Cd2Mn3O8 (P63mc)

The starting structure is that of Zn2Mn3O8 (P6_3mc), with Zn replaced by Cd.

How was it computed?
Quantum ESPRESSO relaxed the cell in PBE, with GBRV 1.5 ultrasoft PBE pseudopotentials, cutoffs of 45 Ry for the orbitals and 360 Ry for the density, and Gaussian smearing of 0.02 eV. A copy was also relaxed with the machine-learned potential MACE-MPA-0.

Computing times, on virtual CPUs of a shared server
Method | k-points | One run
PBE (Quantum ESPRESSO) | 4×4×2 | 3.1 min on 16 CPUs
HSE06 (VASP) | 2×2×1 | not given
MACE-MPA-0 | n/a | 1.1 s on 1 CPU
One run is the wall time to compute the 26-atom cell from scratch, at fixed geometry with those k-points, plus any analysis of its bands, orbitals and charges, which differs between methods.

PBE often misses the gap of magnetic compounds like this one. The formation energy's elemental references include antiferromagnetic fcc Mn. The spins were started parallel, and another order may lie lower.

Where are the atoms?
data_Cd2Mn3O8
_symmetry_space_group_name_H-M 'P63mc'
_symmetry_Int_Tables_number 186
_cell_length_a 5.902
_cell_length_b 5.902
_cell_length_c 10.357
_cell_angle_alpha 90
_cell_angle_beta 90
_cell_angle_gamma 120
loop_
_atom_site_label
_atom_site_fract_x
_atom_site_fract_y
_atom_site_fract_z
O1 0.3049 0.1524 0.1532
O2 0.044 0.522 0.3478
O3 0 0 0.3407
O4 0.3333 0.6667 0.149
Mn1 0.1632 0.3263 0.2453
Cd1 0.6667 0.3333 0.0283
Cd2 0.6667 0.3333 0.4363

Mn has 6 O at 1.88 to 2.01 Å.

What is known of its stability?
At 0 K, MACE-MPA-0 finds no imaginary vibration at the zone centre.

What does the calculation predict?
Property | Method and value
Formation energy (eV/atom) | PBE gives −1.485
Bulk modulus (GPa) | MACE-MPA-0 gives 126

What has been measured?
A sample of this composition has been made, with a cell that fits C2/m (Oswald et al., 1965).